Relaxed structures: Rh5PtAl6

One point defect at a time was put into Rh5PtAl6: Al vacancy (next to 6 Al, 2 Pt and 6 Rh); Al vacancy (next to 6 Al, 1 Pt and 7 Rh); Rh vacancy (site 3 of 3). The perfect cell has 36 atoms. Its lattice was held, and the atoms relaxed.

A neutral Al vacancy (next to 6 Al, 2 Pt and 6 Rh) in Rh5PtAl6 (Cmmm), 36-atom cell, relaxed in r2SCAN:
35
Lattice="4.1365 0 -6.2787 -6.2047 -6.2019 0 -6.2047 6.2019 0" pbc="T T T"
Rh -4.131 -4.137 -6.27
Rh -2.075 -2.062 -6.256
Rh -0.004 0 -6.264
Rh -2.075 2.062 -6.256
Rh -4.131 4.137 -6.27
Al 2.093 0 -4.758
Al -2.019 -4.162 -4.735
Al 0 -2.116 -4.728
Al -4.186 -2.04 -4.725
Al -2.093 0 -4.74
Al -4.186 2.04 -4.725
Al 0 2.116 -4.728
Al -2.019 4.162 -4.735
Rh -4.131 -4.142 -3.16
Pt 0.004 0 -3.151
Rh -4.131 4.142 -3.16
Rh -6.204 -2.054 -3.114
Rh -2.073 -2.063 -3.144
Pt -8.269 0 -3.146
Pt -4.142 0 -3.115
Rh -6.204 2.054 -3.114
Rh -2.073 2.063 -3.144
Al -6.203 -4.099 -1.566
Al -6.203 4.099 -1.566
Al -8.272 -2.078 -1.549
Al -4.14 -2.099 -1.533
Al -10.321 0 -1.521
Al -6.228 0 -1.531
Al -2.064 0 -1.525
Al -8.272 2.078 -1.549
Al -4.14 2.099 -1.533
Rh -4.137 -4.139 -0.032
Rh -8.275 0 -0.001
Rh 0.004 0 -0.029
Rh -4.137 4.139 -0.032

A neutral Al vacancy (next to 6 Al, 2 Pt and 6 Rh) in Rh5PtAl6 (Cmmm), 36-atom cell, relaxed in PBEsol:
35
Lattice="4.1224 0 -6.2842 -6.1837 -6.1814 -0.0001 -6.1837 6.1814 -0.0001" pbc="T T T"
Rh -4.116 -4.123 -6.274
Rh -2.068 -2.055 -6.261
Rh -0.004 0 -6.27
Rh -2.068 2.055 -6.261
Rh -4.116 4.123 -6.274
Al 2.085 0 -4.761
Al -2.009 -4.15 -4.739
Al 0 -2.108 -4.732
Al -4.175 -2.031 -4.73
Al -2.086 0 -4.744
Al -4.175 2.031 -4.73
Al 0 2.108 -4.732
Al -2.009 4.15 -4.739
Rh -4.116 -4.13 -3.163
Pt -8.237 0 -3.15
Pt 0.004 0 -3.154
Rh -4.116 4.13 -3.163
Rh -2.067 -2.054 -3.149
Rh -6.183 -2.046 -3.116
Pt -4.132 0 -3.12
Rh -6.183 2.046 -3.116
Rh -2.067 2.054 -3.149
Al -6.182 -4.086 -1.567
Al -8.244 -2.073 -1.551
Al -8.244 2.073 -1.551
Al -6.182 4.086 -1.567
Al -4.125 -2.093 -1.535
Al -10.286 0 -1.522
Al -6.206 0 -1.533
Al -2.058 0 -1.528
Al -4.125 2.093 -1.535
Rh -4.123 -4.128 -0.031
Rh -8.248 0 0
Rh 0.005 0 -0.029
Rh -4.123 4.128 -0.031

A neutral Al vacancy (next to 6 Al, 1 Pt and 7 Rh) in Rh5PtAl6 (Cmmm), 36-atom cell, relaxed in r2SCAN:
35
Lattice="4.1365 0 -6.2787 -6.2047 -6.2019 0 -6.2047 6.2019 0" pbc="T T T"
Rh 2.077 -2.052 -6.272
Rh -8.278 -0.005 -6.259
Rh -4.132 -0.007 -6.262
Rh -6.208 2.058 -6.258
Rh -2.077 -2.056 -6.249
Al -2.02 0.054 -4.754
Al -2.097 -4.115 -4.721
Al -4.197 -2.142 -4.72
Al 0 -2.061 -4.73
Al -6.206 -0.034 -4.749
Al 2.021 0.051 -4.747
Al -4.108 2.087 -4.738
Al -2.009 4.061 -4.734
Pt -4.13 -0.004 -3.159
Rh -6.202 2.057 -3.16
Rh -4.129 4.148 -3.167
Rh -4.132 -4.144 -3.091
Rh -6.204 -2.051 -3.098
Rh -2.075 -2.051 -3.145
Pt -8.28 -0.007 -3.15
Pt 0.002 0.013 -3.136
Rh -2.072 2.058 -3.126
Al -6.221 -4.117 -1.553
Al -6.201 4.135 -1.575
Al -8.274 -2.088 -1.547
Al -4.14 -2.069 -1.524
Al -10.344 -0.017 -1.511
Al -6.205 -0.016 -1.542
Al -2.065 0.005 -1.531
Al -8.274 2.084 -1.549
Al -4.12 2.085 -1.546
Rh -6.21 2.06 -0.053
Rh -4.137 -0.001 -0.022
Rh -2.062 2.06 -0.019
Rh -4.139 4.137 -0.03

A neutral Al vacancy (next to 6 Al, 1 Pt and 7 Rh) in Rh5PtAl6 (Cmmm), 36-atom cell, relaxed in PBEsol:
35
Lattice="4.1224 0 -6.2842 -6.1837 -6.1814 -0.0001 -6.1837 6.1814 -0.0001" pbc="T T T"
Rh -2.071 -2.049 -6.256
Rh 2.071 -2.045 -6.274
Rh -8.251 -0.006 -6.262
Rh -4.118 -0.007 -6.266
Rh -6.187 2.051 -6.265
Al -6.185 -0.032 -4.753
Al -2.01 0.057 -4.759
Al 2.011 0.055 -4.751
Al -2.089 -4.1 -4.727
Al -4.187 -2.141 -4.725
Al 0 -2.056 -4.734
Al -4.095 2.082 -4.741
Al -1.998 4.041 -4.736
Rh -2.068 -2.043 -3.151
Pt -8.253 -0.007 -3.155
Pt -4.116 -0.005 -3.164
Rh -6.181 2.049 -3.162
Rh -4.115 4.136 -3.168
Rh -4.118 -4.132 -3.094
Rh -6.183 -2.044 -3.103
Pt 0.002 0.016 -3.14
Rh -2.066 2.049 -3.127
Al -6.198 -4.103 -1.556
Al -8.246 2.079 -1.55
Al -6.181 4.12 -1.576
Al -8.246 -2.081 -1.549
Al -4.124 -2.063 -1.526
Al -10.309 -0.016 -1.513
Al -6.184 -0.015 -1.544
Al -2.058 0.003 -1.532
Al -4.107 2.078 -1.545
Rh -6.188 2.054 -0.052
Rh -4.123 -0.001 -0.023
Rh -2.056 2.052 -0.02
Rh -4.125 4.122 -0.029

A neutral Rh vacancy (site 3 of 3) in Rh5PtAl6 (Cmmm), 36-atom cell, relaxed in r2SCAN:
35
Lattice="4.1365 0 -6.2787 -6.2047 -6.2019 0 -6.2047 6.2019 0" pbc="T T T"
Rh -0.01 -4.14 -6.277
Rh -8.268 0.001 -6.271
Rh -2.079 -2.059 -6.214
Al 2.068 0.015 -4.761
Al -2.072 -4.125 -4.717
Al -4.204 -2.089 -4.673
Al -0.002 -2.086 -4.723
Al -6.205 -0.053 -4.715
Al -2.069 0.015 -4.743
Al -4.133 2.076 -4.739
Al 0.001 2.144 -4.691
Al -2.001 4.114 -4.696
Rh -4.13 4.147 -3.166
Rh -4.135 -4.151 -3.144
Rh -2.074 -2.055 -3.112
Pt -8.257 -0.018 -3.133
Pt -4.152 -0.018 -3.145
Pt 0 0.007 -3.139
Rh -6.205 2.054 -3.139
Rh -2.07 2.051 -3.135
Al -6.206 -4.058 -1.587
Al -8.205 -2.089 -1.606
Al -4.204 -2.088 -1.582
Al -6.205 -0.053 -1.564
Al -4.133 2.077 -1.562
Al -6.203 4.116 -1.555
Al -10.34 0.015 -1.536
Al -2.068 0.015 -1.518
Al -8.276 2.076 -1.54
Rh -4.126 4.143 -0.065
Rh -8.273 -4.126 0
Rh -2.068 -2.059 0
Rh -8.273 -0.008 0
Rh -4.142 0.001 -0.007
Rh -6.195 2.062 -0.002

A neutral Rh vacancy (site 3 of 3) in Rh5PtAl6 (Cmmm), 36-atom cell, relaxed in PBEsol:
35
Lattice="4.1224 0 -6.2842 -6.1837 -6.1814 -0.0001 -6.1837 6.1814 -0.0001" pbc="T T T"
Rh -8.239 0 -6.279
Rh -2.052 2.055 -6.283
Rh -2.071 -2.052 -6.222
Al 2.061 0.012 -4.766
Al -2.064 -4.111 -4.724
Al -4.191 -2.082 -4.678
Al 0 -2.081 -4.727
Al -6.184 -0.053 -4.719
Al -2.062 0.014 -4.748
Al -4.121 2.071 -4.743
Al 0 2.139 -4.696
Al -1.996 4.1 -4.7
Rh -4.115 4.134 -3.164
Rh -4.121 -4.139 -3.149
Rh -2.069 -2.047 -3.121
Pt -8.233 -0.014 -3.137
Pt -4.134 -0.014 -3.147
Pt 0 0.008 -3.142
Rh -6.184 2.044 -3.142
Rh -2.063 2.042 -3.135
Al -6.184 -4.043 -1.589
Al -8.177 -2.082 -1.606
Al -4.188 -2.082 -1.584
Al -6.184 -0.053 -1.565
Al -4.12 2.071 -1.561
Al -6.184 4.1 -1.557
Al -10.305 0.014 -1.537
Al -2.061 0.012 -1.518
Al -8.247 2.071 -1.541
Rh -4.112 4.129 -0.063
Rh -8.245 -4.112 0
Rh -4.132 -4.126 -0.001
Rh -2.061 -2.052 0
Rh -8.245 -0.009 0
Rh -4.129 0 -0.006
